Relaxed structures: GaAlNAs

Films of GaAlNAs with (11-20) faces were cut to different thicknesses. Each has the bulk's composition, and bare surfaces. Indices refer to the conventional cell of the ordered crystal (R3m). The in-plane lattice was held at the bulk's, and all atoms relaxed.

GaAlNAs (R3m), relaxed in PBE (VASP):
{"group": "R3m", "cell": {"a": 3.625, "c": 18.074}, "sites": [["Al", "3a", 0, 0, 0.982], ["As", "3a", 0, 0, 0.377], ["Ga", "3a", 0, 0, 0.5132], ["N", "3a", 0, 0, 0.8777]]}

The (11-20) surface of GaAlNAs (R3m), 3.6 Å film, relaxed in PBE (VASP):
8
Lattice="6.3776 -0.0019 0 -2.0589 5.9319 0 0 0 14.812" pbc="T T F"
As -0.838 5.068 5.976
Ga 3.088 0.235 7.137
N 3.452 2.098 7.058
Al 5.045 2.975 7.2
Al 6.074 0.009 7.612
Ga 2.059 3.201 7.675
N 2.422 5.064 7.754
As 0.191 2.102 8.836

The (11-20) surface of GaAlNAs (R3m), 5.4 Å film, relaxed in PBE (VASP):
12
Lattice="6.3776 -0.0019 0 -2.0589 5.9319 0 0 0 16.6239" pbc="T T F"
As -1.082 5.288 6.021
Al 5.013 2.96 6.656
N 3.419 2.096 6.763
Ga 3.162 0.208 6.897
As 0.2 2.162 8.312
Ga 2.475 2.988 8.312
N 2.313 5.131 8.312
Al 4.167 5.678 8.312
Ga 3.162 0.208 9.727
N 3.419 2.096 9.861
Al 5.013 2.96 9.967
As -1.082 5.288 10.603

The (11-20) surface of GaAlNAs (R3m), 7.2 Å film, relaxed in PBE (VASP):
16
Lattice="6.3776 -0.0019 0 -2.0589 5.9319 0 0 0 18.4359" pbc="T T F"
As -1.044 5.271 5.886
Al 4.982 3.018 6.764
N 3.426 2.088 6.986
Ga 3.084 0.184 7.058
Al 4.115 5.743 8.038
N 2.311 5.156 8.257
As 0.128 2.185 8.399
Ga 2.432 3.04 8.352
As -0.902 5.151 10.037
Ga 3.461 0.074 10.084
N 3.34 2.191 10.179
Al 5.145 2.777 10.398
Ga 2.055 3.15 11.378
N 2.397 5.054 11.449
Al 6.012 0.052 11.672
As -0.015 2.305 12.549
